Relaxed structures: WCrMn4

In WCrMn4, one Cr atom in 4 was replaced by Ni, Cu or Sb. All runs used one cell of 24 atoms, in which the atoms and the lattice relaxed.

WCrMn4 (F-43m), relaxed in SOGGA11 (VASP):
{"group": "F-43m", "cell": {"a": 6.668}, "sites": [["Cr", "4c", 0.25, 0.25, 0.25], ["Mn", "16e", 0.1247, 0.1247, 0.6247], ["W", "4a", 0, 0, 0]]}

Ni substituting for Cr in WCrMn4 (F-43m), 1 in 4, relaxed in PBEsol (our DFT code):
{"group": "P-43m", "cell": {"a": 6.499}, "sites": [["Cr", "3d", 0, 0, 0.5], ["Mn", "4e", 0.1251, 0.1251, 0.8749], ["Mn", "12i", 0.1275, 0.3743, 0.6257], ["Ni", "1b", 0.5, 0.5, 0.5], ["W", "4e", 0.2514, 0.2514, 0.2514]]}

Ni substituting for Cr in WCrMn4 (F-43m), 1 in 4, relaxed in SOGGA11 (VASP):
{"group": "P-43m", "cell": {"a": 6.665}, "sites": [["Cr", "3d", 0, 0, 0.5], ["Mn", "4e", 0.1249, 0.1249, 0.8751], ["Mn", "12i", 0.1273, 0.3744, 0.6256], ["Ni", "1b", 0.5, 0.5, 0.5], ["W", "4e", 0.2513, 0.2513, 0.2513]]}

Ni substituting for Cr in WCrMn4 (F-43m), 1 in 4, relaxed in r2SCAN (VASP):
{"group": "P-43m", "cell": {"a": 6.522}, "sites": [["Cr", "3d", 0, 0, 0.5], ["Mn", "4e", 0.125, 0.125, 0.875], ["Mn", "12i", 0.1278, 0.3744, 0.6256], ["Ni", "1b", 0.5, 0.5, 0.5], ["W", "4e", 0.2517, 0.2517, 0.2517]]}

Cu substituting for Cr in WCrMn4 (F-43m), 1 in 4, spin-polarized, relaxed in PBEsol (our DFT code):
{"group": "P-43m", "cell": {"a": 6.509}, "sites": [["Cr", "3d", 0, 0, 0.5], ["Cu", "1b", 0.5, 0.5, 0.5], ["Mn", "4e", 0.1253, 0.1253, 0.8747], ["Mn", "12i", 0.1271, 0.3735, 0.6265], ["W", "4e", 0.25, 0.25, 0.25]]}

Cu substituting for Cr in WCrMn4 (F-43m), 1 in 4, spin-polarized, relaxed in SOGGA11 (VASP):
{"group": "P-43m", "cell": {"a": 6.675}, "sites": [["Cr", "3d", 0, 0, 0.5], ["Cu", "1b", 0.5, 0.5, 0.5], ["Mn", "4e", 0.125, 0.125, 0.875], ["Mn", "12i", 0.1269, 0.3738, 0.6262], ["W", "4e", 0.2497, 0.2497, 0.2497]]}

Sb substituting for Cr in WCrMn4 (F-43m), 1 in 4, relaxed in PBEsol (our DFT code):
{"group": "P-43m", "cell": {"a": 6.555}, "sites": [["Cr", "3d", 0, 0, 0.5], ["Mn", "4e", 0.1248, 0.1248, 0.8752], ["Mn", "12i", 0.1192, 0.3697, 0.6303], ["Sb", "1b", 0.5, 0.5, 0.5], ["W", "4e", 0.2453, 0.2453, 0.2453]]}

Sb substituting for Cr in WCrMn4 (F-43m), 1 in 4, relaxed in SOGGA11 (VASP):
{"group": "P-43m", "cell": {"a": 6.722}, "sites": [["Cr", "3d", 0, 0, 0.5], ["Mn", "4e", 0.1245, 0.1245, 0.8755], ["Mn", "12i", 0.1187, 0.3698, 0.6302], ["Sb", "1b", 0.5, 0.5, 0.5], ["W", "4e", 0.2444, 0.2444, 0.2444]]}

Sb substituting for Cr in WCrMn4 (F-43m), 1 in 4, relaxed in r2SCAN (VASP):
{"group": "P-43m", "cell": {"a": 6.579}, "sites": [["Cr", "3d", 0, 0, 0.5], ["Mn", "4e", 0.1246, 0.1246, 0.8754], ["Mn", "12i", 0.1196, 0.3698, 0.6302], ["Sb", "1b", 0.5, 0.5, 0.5], ["W", "4e", 0.2451, 0.2451, 0.2451]]}
